Monoclinic MgCd2Sc6In3 from first principles

MgCd2Sc6In3 was built from MgSc2In (P4/mmm) by replacing 66.7% of the Mg by Cd in an ordered pattern.

r2SCAN: meta-GGA DFT, gave the structure
HSE06: hybrid DFT, relaxed for itself
PBEsol: plane-wave DFT, relaxed for itself
PET-OMat-S: machine-learned potential, relaxed for itself

Computing times, on virtual CPUs of a shared AMD EPYC server
Method | k-points | One run
r2SCAN | 6×6×5 | 2.1 min on 1 CPU
PBEsol | 6×6×5 | 96 s on 1 CPU
HSE06 | 6×6×5 | 86 s on 8 CPUs
PET-OMat-S | n/a | under 1 s on 1 CPU
One run is the wall time to compute the 12-atom cell from scratch, at fixed geometry with those k-points, plus any analysis of its bands, orbitals and charges, which differs between methods.

The cell's proportions changed by 31% as it relaxed. HSE06 tends to make a metal's bands too wide and its moments too large, so a GGA is often nearer to measurement. The density of states is a broadened average over interpolated bands, and can be 20% or more from the value at the Fermi level itself.

Property | r2SCAN | HSE06 | PBEsol | PET-OMat-S
Formation energy (eV/atom) | −0.428 | −0.402 | −0.393 | −0.355
Volume per atom (Å³) | 22.19 | 22.26 | 21.52 | 22.50
Bulk modulus (GPa) | n/a | n/a | 72 | 64
Density of states within 0.4 eV of E_F (states/eV per atom) | 0.73 | 0.56 | 0.80 | n/a
Shear modulus (GPa) | n/a | n/a | 34 | 28
Debye temperature from elasticity (K) | n/a | n/a | 296 | 269

It has no band gap in r2SCAN, and the states at the Fermi level are mainly Sc d. It has none in HSE06 either.

At 0 K, r2SCAN finds no imaginary vibration at the zone centre.

{"space_group": "C2/m (No. 12)", "abc_angstrom": [10.004, 7.094, 7.884], "angles": [90, 107.85, 90], "sites": [["Cd", "4i", 0.3239, 0, 0.3225], ["Mg", "2a", 0, 0, 0], ["Sc", "8j", 0.085, 0.2569, 0.3381], ["Sc", "4e", 0.25, 0.25, 0], ["In", "4i", 0.1611, 0, 0.6704], ["In", "2b", 0, 0.5, 0]]}